Trigonal In2HfN3 from first principles

In2HfN3 was modelled from Y2HfN3 (P-3m1) by replacing Y by In.

Method
Our DFT code relaxed the cell in r2SCAN, with our DFT code's soft PAW datasets, plane waves to 500 eV, Gaussian smearing of 0.1 eV. A copy was also relaxed with the hybrid HSE06 (our DFT code) and PBEsol (our DFT code).

Computing times, on virtual CPUs of a shared AMD EPYC server
Method | k-points | One run
r2SCAN (our DFT code) | 14×14×5 | 38 s on 1 CPU
PBEsol (our DFT code) | 14×14×5 | 27 s on 1 CPU
mTASK (VASP) | 14×14×5 | not given
r2SCAN+SOC (our DFT code) | 14×14×5 | 98 s on 8 CPUs
HSE06 (our DFT code) | 11×11×4 | 37 s on 4 CPUs
One run is the wall time to compute the 6-atom cell from scratch, at fixed geometry with those k-points, plus any analysis of its bands, orbitals and charges, which differs between methods.

A machine-learned potential finds that this structure, once disturbed, distorts and gains at least 79 meV per atom. HSE06 tends to make a metal's bands too wide and its moments too large, so a GGA is often nearer to measurement. The density of states is a broadened average over interpolated bands, and can be 20% or more from the value at the Fermi level itself.

Structure
data_In2HfN3
_symmetry_space_group_name_H-M 'P-3m1'
_symmetry_Int_Tables_number 164
_cell_length_a 3.254
_cell_length_b 3.254
_cell_length_c 8.244
_cell_angle_alpha 90
_cell_angle_beta 90
_cell_angle_gamma 120
loop_
_atom_site_label
_atom_site_fract_x
_atom_site_fract_y
_atom_site_fract_z
N1 0 0 0.5
N2 0.6667 0.3333 0.1558
In1 0.3333 0.6667 0.3355
Hf1 0 0 0

Stability
At 0 K, r2SCAN finds no imaginary vibration at the zone centre, though the machine-learned potential PET-OMat-S finds it unstable against strain.

Properties
Formation energy (eV/atom): r2SCAN gives −0.442, HSE06 gives −0.252, PBEsol gives −0.379
Volume per atom (Å³): r2SCAN gives 12.60, HSE06 gives 12.40, PBEsol gives 12.52
Bulk modulus (GPa): HSE06 gives 166, PBEsol gives 109
Density of states at E_F (states/eV per atom): r2SCAN gives 0.29, HSE06 gives 0.21, PBEsol gives 0.30
Shear modulus (GPa): HSE06 gives 99, PBEsol gives 80
Debye temperature from elasticity (K): HSE06 gives 448, PBEsol gives 402

It has no band gap in r2SCAN. It has none in HSE06 either. In VASP, PBEsol gives a formation energy of −0.436 eV/atom (while in our DFT code it gives −0.379 eV/atom) and a bulk modulus of 85 GPa (while in our DFT code it gives 109 GPa).